Orthorhombic Nb2Sn3Pb from first principles

This crystal was derived from NbSn2 (Fddd) by replacing 25% of the Sn by Pb in an ordered pattern.

The geometry is from r2SCAN (500 eV cutoff) under symmetry constraints. Values from the hybrid HSE06 and PBEsol follow a separate relaxation.

Computing times, on virtual CPUs of a shared AMD EPYC server
Method | k-points | One run
r2SCAN | 6×6×6 | 2.8 min on 1 CPU
PBEsol | 6×6×6 | 2.1 min on 1 CPU
HSE06 | 6×6×6 | 96 s on 12 CPUs
One run is the wall time to compute the 12-atom cell from scratch, at fixed geometry with those k-points, plus any analysis of its bands, orbitals and charges, which differs between methods.

HSE06 tends to make a metal's bands too wide and its moments too large, so a GGA is often nearer to measurement. The density of states is a broadened average over interpolated bands, and can be 20% or more from the value at the Fermi level itself.

The crystal is orthorhombic (Fdd2). Its primitive cell in extended XYZ format, in Å:
12
Lattice="5.6894 0 0 -2.8447 -4.9686 0 -2.8447 0 -9.7488" pbc="T T T"
Nb -1.452 -2.494 -2.396
Nb 2.815 -0.01 -2.479
Nb -1.392 -2.494 -7.353
Nb 0.03 -0.01 -7.27
Pb -1.422 -0.803 -4.874
Pb 0 -3.288 0
Sn 2.845 -1.643 0
Sn -1.422 -4.127 -4.874
Sn 1.44 -2.494 -6.479
Sn 2.862 -0.009 -8.144
Sn 1.405 -2.494 -3.269
Sn -0.017 -0.009 -1.605

At 0 K, PBEsol finds no imaginary vibration at the zone centre. Its r2SCAN energy of mixing from NbSn2 and NbPb2 in the Fddd structure is +9 meV/atom.

Property | Method and value
Formation energy (eV/atom) | r2SCAN gives −0.060, HSE06 gives −0.107, PBEsol gives −0.122
Volume per atom (Å³) | r2SCAN gives 22.97, HSE06 gives 22.62, PBEsol gives 22.34
Bulk modulus (GPa) | r2SCAN gives 100, PBEsol gives 104
Density of states within 0.4 eV of E_F (states/eV per atom) | r2SCAN gives 0.51, HSE06 gives 0.42, PBEsol gives 0.54
Shear modulus (GPa) | r2SCAN gives 47, PBEsol gives 51
Debye temperature from elasticity (K) | r2SCAN gives 266, PBEsol gives 275

It has no band gap in r2SCAN, and the states at the Fermi level are mainly Nb d and Sn p. It has none in HSE06 either.